Relaxed structures: TiCu2

A uniaxial stress strained TiCu2 along [001]. Positive strain is tensile. The atoms and the rest of the lattice relaxed, so that the only stress is the imposed one.

TiCu2 (Cmcm), relaxed in r2SCAN:
{"group": "Cmcm", "cell": {"a": 7.918, "b": 4.523, "c": 4.376}, "sites": [["Cu", "8g", 0.1731, 0.3082, 0.25], ["Ti", "4c", 0, 0.2127, 0.75]]}

TiCu2 (Cmcm), relaxed in HSE06:
{"group": "Cmcm", "cell": {"a": 7.984, "b": 4.517, "c": 4.42}, "sites": [["Cu", "8g", 0.1726, 0.2977, 0.25], ["Ti", "4c", 0, 0.2181, 0.75]]}

TiCu2 (Cmcm), -0.75% uniaxial strain along [001], relaxed in r2SCAN:
{"group": "Cmcm", "cell": {"a": 7.929, "b": 4.532, "c": 4.344}, "sites": [["Cu", "8g", 0.1733, 0.3109, 0.25], ["Ti", "4c", 0, 0.2111, 0.75]]}

TiCu2 (Cmcm), -0.75% uniaxial strain along [001], relaxed in PBEsol:
{"group": "Cmcm", "cell": {"a": 7.869, "b": 4.519, "c": 4.316}, "sites": [["Cu", "8g", 0.1729, 0.3136, 0.25], ["Ti", "4c", 0, 0.2081, 0.75]]}

TiCu2 (Cmcm), -0.75% uniaxial strain along [001], relaxed in HSE06:
{"group": "Cmcm", "cell": {"a": 7.99, "b": 4.528, "c": 4.386}, "sites": [["Cu", "8g", 0.1728, 0.3016, 0.25], ["Ti", "4c", 0, 0.2156, 0.75]]}

TiCu2 (Cmcm), +0.75% uniaxial strain along [001], relaxed in r2SCAN:
{"group": "Cmcm", "cell": {"a": 7.907, "b": 4.514, "c": 4.41}, "sites": [["Cu", "8g", 0.1729, 0.3052, 0.25], ["Ti", "4c", 0, 0.2145, 0.75]]}

TiCu2 (Cmcm), +0.75% uniaxial strain along [001], relaxed in PBEsol:
{"group": "Cmcm", "cell": {"a": 7.847, "b": 4.5, "c": 4.381}, "sites": [["Cu", "8g", 0.1724, 0.3084, 0.25], ["Ti", "4c", 0, 0.2112, 0.75]]}

TiCu2 (Cmcm), +0.75% uniaxial strain along [001], relaxed in HSE06:
{"group": "Cmcm", "cell": {"a": 7.977, "b": 4.507, "c": 4.453}, "sites": [["Cu", "8g", 0.1724, 0.2933, 0.25], ["Ti", "4c", 0, 0.221, 0.75]]}

TiCu2 (Cmcm), +1.5% uniaxial strain along [001], relaxed in r2SCAN:
{"group": "Cmcm", "cell": {"a": 7.899, "b": 4.504, "c": 4.443}, "sites": [["Cu", "8g", 0.1727, 0.302, 0.25], ["Ti", "4c", 0, 0.2165, 0.75]]}

TiCu2 (Cmcm), +1.5% uniaxial strain along [001], relaxed in PBEsol:
{"group": "Cmcm", "cell": {"a": 7.841, "b": 4.491, "c": 4.413}, "sites": [["Cu", "8g", 0.1723, 0.3053, 0.25], ["Ti", "4c", 0, 0.2132, 0.75]]}

TiCu2 (Cmcm), +1.5% uniaxial strain along [001], relaxed in HSE06:
{"group": "Cmcm", "cell": {"a": 7.971, "b": 4.498, "c": 4.486}, "sites": [["Cu", "8g", 0.1723, 0.2884, 0.25], ["Ti", "4c", 0, 0.2242, 0.75]]}

TiCu2 (Cmcm), +1.5% uniaxial strain along [001], other dimensions held, relaxed in r2SCAN:
{"group": "Cmcm", "cell": {"a": 7.917, "b": 4.523, "c": 4.443}, "sites": [["Cu", "8g", 0.1727, 0.3031, 0.25], ["Ti", "4c", 0, 0.2158, 0.75]]}

TiCu2 (Cmcm), +1.5% uniaxial strain along [001], other dimensions held, relaxed in PBEsol:
{"group": "Cmcm", "cell": {"a": 7.859, "b": 4.509, "c": 4.413}, "sites": [["Cu", "8g", 0.1723, 0.3061, 0.25], ["Ti", "4c", 0, 0.2128, 0.75]]}

TiCu2 (Cmcm), +1.5% uniaxial strain along [001], other dimensions held, relaxed in HSE06:
{"group": "Cmcm", "cell": {"a": 7.982, "b": 4.519, "c": 4.486}, "sites": [["Cu", "8g", 0.1722, 0.2914, 0.25], ["Ti", "4c", 0, 0.2222, 0.75]]}
